Crystal record: MnV2B4 (Immm)

This crystal was modelled from MnFe2B4 (Immm) by replacing Fe by V.

We optimised the atoms and lattice with plane-wave PBEsol in VASP, keeping the symmetry. We then ran the hybrid HSE06 (our DFT code) on the result.

Computing times, on virtual CPUs of a shared AMD EPYC server
Method | k-points | One run
PBEsol (VASP) | 12×12×12 | not given
r2SCAN+rVV10 (our DFT code) | 12×12×12 | 74 s on 1 CPU
HSE06 (our DFT code) | 10×10×10 | 52 s on 8 CPUs
PBEsol+DMFT (w2dynamics) | 14×14×14 | not given
One run is the wall time to compute the 7-atom cell from scratch, at fixed geometry with those k-points, plus any analysis of its bands, orbitals and charges, which differs between methods. DMFT's k-points and times are for primitive cells, which can have fewer atoms, and one run covers its bands and all the iterations of its loop.

The formation energy's elemental references include antiferromagnetic fcc Mn. The anisotropy is the energy with the spins across an axis, as a mean over such directions, less that with them along it. Here that axis is the orthorhombic axis of 13.04 Å. It is the spin-orbit part alone, with no dipolar or shape energy, for a perfectly ordered crystal at 0 K, from the magnetic force theorem on a finer k-mesh than the one listed (in the first method, 22×22×22). In tests on 17 metals, PBEsol gave the measured sign for 16, but came within a factor of two for only 10. HSE06 tends to make a metal's bands too wide and its moments too large, so a GGA is often nearer to measurement. Bulk MnV2B4 was computed with parallel spins. At its relaxed geometry under PBEsol, one antiparallel start ends about 165 meV per magnetic atom higher, and no other order was tried.

The crystal is orthorhombic (Immm). Its primitive cell in POSCAR format:
MnV2B4
1.0
-2.9841 0 0
0 2.949 0
1.4921 -1.4745 -6.5192
B Mn V
4 1 2
Direct
0.5646 0.5646 0.1292
0.4354 0.4354 0.8708
0.363 0.863 0.7259
0.637 0.137 0.2741
0 0 0
0.1874 0.6874 0.3747
0.8126 0.3126 0.6253

Formation energy (eV/atom): PBEsol gives −0.656
Spin moment per atom (μB): PBEsol gives 0.22, HSE06 gives 0.40
Volume per atom (Å³): PBEsol gives 8.20
Magnetocrystalline anisotropy (positive for an easy axis), in meV/atom: PBEsol gives 0.009

It has no band gap in PBEsol, and the states at the Fermi level are mainly V d and Mn d. It has none in HSE06 either. Dynamical mean-field theory (PBEsol+DMFT in w2dynamics; U = 6 eV and J = 0.76 eV on Mn d; U = 4.9 eV and J = 0.64 eV on V d) describes the paramagnet at 600 K. Such results depend on U and J. The paramagnet is a bad metal, in which d electrons of Mn scatter too strongly to form quasiparticles, so it has no mass enhancement. It has unscreened d moments of up to 1.3 μB.

At 0 K, PBEsol in our DFT code finds no imaginary vibration at the zone centre.